Relaxed structures: KMgF3

In KMgF3, one Mg atom in 8 was replaced by Co, Cu or Zn. All runs used one cell of 40 atoms, in which the atoms and the lattice relaxed.

Cu substituting for Mg in KMgF3 (Pm-3m), 1 in 8, spin-polarized, relaxed in r2SCAN:
{"group": "Pm-3m", "cell": {"a": 7.974}, "sites": [["Cu", "1a", 0, 0, 0], ["F", "6e", 0, 0, 0.2524], ["F", "6f", 0.2499, 0.5, 0.5], ["F", "12h", 0, 0.25, 0.5], ["K", "8g", 0.2496, 0.2496, 0.2496], ["Mg", "1b", 0.5, 0.5, 0.5], ["Mg", "3c", 0, 0.5, 0.5], ["Mg", "3d", 0, 0, 0.5]]}

Cu substituting for Mg in KMgF3 (Pm-3m), 1 in 8, spin-polarized, relaxed in PBEsol:
{"group": "Pm-3m", "cell": {"a": 7.993}, "sites": [["Cu", "1a", 0, 0, 0], ["F", "6e", 0, 0, 0.252], ["F", "6f", 0.2499, 0.5, 0.5], ["F", "12h", 0, 0.2499, 0.5], ["K", "8g", 0.2494, 0.2494, 0.2494], ["Mg", "1b", 0.5, 0.5, 0.5], ["Mg", "3c", 0, 0.5, 0.5], ["Mg", "3d", 0, 0, 0.5]]}

Zn substituting for Mg in KMgF3 (Pm-3m), 1 in 8, relaxed in r2SCAN:
{"group": "Pm-3m", "cell": {"a": 7.979}, "sites": [["F", "6e", 0, 0, 0.2531], ["F", "6f", 0.25, 0.5, 0.5], ["F", "12h", 0, 0.2501, 0.5], ["K", "8g", 0.2499, 0.2499, 0.2499], ["Mg", "1b", 0.5, 0.5, 0.5], ["Mg", "3c", 0, 0.5, 0.5], ["Mg", "3d", 0, 0, 0.5], ["Zn", "1a", 0, 0, 0]]}

Zn substituting for Mg in KMgF3 (Pm-3m), 1 in 8, relaxed in PBEsol:
{"group": "Pm-3m", "cell": {"a": 7.999}, "sites": [["F", "6e", 0, 0, 0.2529], ["F", "6f", 0.25, 0.5, 0.5], ["F", "12h", 0, 0.2501, 0.5], ["K", "8g", 0.2499, 0.2499, 0.2499], ["Mg", "1b", 0.5, 0.5, 0.5], ["Mg", "3c", 0, 0.5, 0.5], ["Mg", "3d", 0, 0, 0.5], ["Zn", "1a", 0, 0, 0]]}
